Computed properties of LiAgSnNi3O8 (R3m)

LiAgSnNi3O8 was derived from Li2FeNi3O8 (R-3m) by replacing 50% of the Li by Ag in an ordered pattern, then replacing Fe by Sn.

The geometry is from PBEsol (VASP, 520 eV cutoff) under symmetry constraints. Values from the machine-learned potential PET-OMat-S follow a separate relaxation.

Computing times, on virtual CPUs of a shared server
Method | k-points | One run
PBEsol (VASP) | 7×7×7 | 4.5 min on 16 CPUs
PET-OMat-S | n/a | under 1 s on 1 CPU
One run is the wall time to compute the 14-atom cell from scratch, at fixed geometry with those k-points, plus any analysis of its bands, orbitals and charges, which differs between methods.

The density of states is a broadened average over interpolated bands, and can be 20% or more from the value at the Fermi level itself. The orbitals' densities at the program's own Fermi level add up to more than the PBEsol density of states. Two such values in three are over 10% too low, and some by half. PBEsol often misses the gap of magnetic compounds like this one. The spins were started parallel, and another order may lie lower.

The crystal is trigonal (R3m). Its primitive cell in extended XYZ format, in Å:
14
Lattice="5.0585 2.9219 -1.687 5.0585 0 3.374 5.0585 -2.9219 -1.687" pbc="T T T"
Ag 13.067 0 0
Li 1.724 0 0
O 11.015 0 0
O 9.091 1.299 0.75
O 9.091 0 -1.5
O 9.091 -1.299 0.75
O 6.202 1.33 -0.768
O 6.202 0 1.536
O 6.202 -1.33 -0.768
O 4.11 0 0
Sn 7.606 0 0
Ni 5.081 -1.442 0.833
Ni 5.081 0 -1.665
Ni 5.081 1.442 0.833

Formation energy (eV/atom): PBEsol gives −1.071
Spin moment per atom (μB): PBEsol gives 0.13
Volume per atom (Å³): PBEsol gives 10.69, PET-OMat-S gives 11.43
Density of states within 0.4 eV of E_F (states/eV per atom): PBEsol gives 0.42

It has no band gap in PBEsol, and the states at the Fermi level are mainly Ni d and O p.

At 0 K, PET-OMat-S finds it unstable against strain.